Crystal record: C2Br4S2 (P21/c)

This crystal was modelled from C2Cl4S2 (P21/c) by replacing Cl by Br.

How was it computed?
rVV10: plane-wave DFT (our DFT code), gave the structure
G0W0@PBEsol: many-body GW (VASP), at the rVV10 geometry
PET-MAD-S 1.6+D3(BJ): machine-learned potential, relaxed for itself

Computing times, on virtual CPUs of a shared AMD EPYC server
Method | k-points | One run
rVV10 (our DFT code) | 4×4×3 | 37 s on 1 CPU
r2SCAN+D3(BJ) (our DFT code) | 4×4×3 | 35 s on 1 CPU
mBEEF (VASP) | 4×4×3 | not given
ωB97X (VASP) | 2×2×2 | not given
HSE06+D3(BJ) (our DFT code) | 3×3×2 | 54 s on 2 CPUs
G0W0@PBEsol (VASP) | 2×2×2 | not given
evGW0@r2SCAN (VASP) | 2×2×1 | not given
G0W0+BSE (VASP) | 4×5×3 | not given
PET-MAD-S 1.6+D3(BJ) | n/a | under 1 s on 1 CPU
One run is the wall time to compute the 16-atom cell from scratch, at fixed geometry with those k-points, plus any analysis of its bands, orbitals and charges, which differs between methods. Semilocal runs correct the energies, forces and stresses of HSE06+D3(BJ) (our DFT code) for a coarse k-mesh, and a single run's time leaves them out. The time of a method with +BSE in its name includes its semilocal bands and screening, but not the run whose gap it borrows.

The cell's proportions changed by 42% as it relaxed. The G0W0@PBEsol gap is rough, as its basis and k-mesh aren't fully converged. The formation energy's elemental references include the Br2 molecule, diamond-cubic C and the S8 molecule.

Where are the atoms?
The crystal is monoclinic, P21/c (No. 14), with a = 7.744 Å, b = 6.401 Å, c = 8.064 Å, β = 101.1°. Its sites are C 4e (0.152, 0.948, 0.046); S 4e (0.035, 0.446, 0.347); Br 4e (0.250, 0.660, 0.022), 4e (0.356, 0.123, 0.156).

What does the calculation predict?
Method | Band gap (eV) | Formation energy (eV/atom) | Volume per atom (Å³) | Harmonic-mean electron mass (m_e)
rVV10 | 2.13 | 0.073 | 24.52 | 1.447
G0W0@PBEsol | 3.97 | n/a | n/a | n/a
PET-MAD-S 1.6+D3(BJ) | n/a | 0.108 | 25.24 | n/a

In rVV10 the gap is nearly direct; the valence edge is mainly S p; the conduction edge is mainly S p and C s. The self-consistent evGW0@r2SCAN in the program VASP gives a band gap of 4.58 eV. ωB97X typically makes a semiconductor's gap 4.2 eV too wide. The hybrid ωB97X in the program VASP disagrees on the band gap, giving 8.47 eV. mBEEF in the program VASP disagrees on the harmonic-mean electron mass, giving 2.355 m_e. Excitons were added by the Bethe-Salpeter equation (G0W0+BSE, in VASP), on r2SCAN bands moved rigidly to the gap of G0W0@PBEsol. In tests, such excitons' binding energies lay 10 to 90% above those of published calculations. The ions are held still. In a polar crystal their screening weakens the real binding, at times severalfold if it is well under 1 eV. The equation's k-mesh and limited bands can put its refractive index 5% off, or 10% near the absorption edge. Too narrow a borrowed gap puts the excitons too low by as much, and an index too high. In G0W0+BSE, the lowest direct exciton's binding energy is 1.25 eV and the mean refractive index at 589 nm is 2.13. The binding energy counts from the smallest direct gap, and that exciton is dark or weak.

What is known of its stability?
At 0 K, rVV10 finds almost no stiffness against one strain. In rVV10 it is unstable against its elements.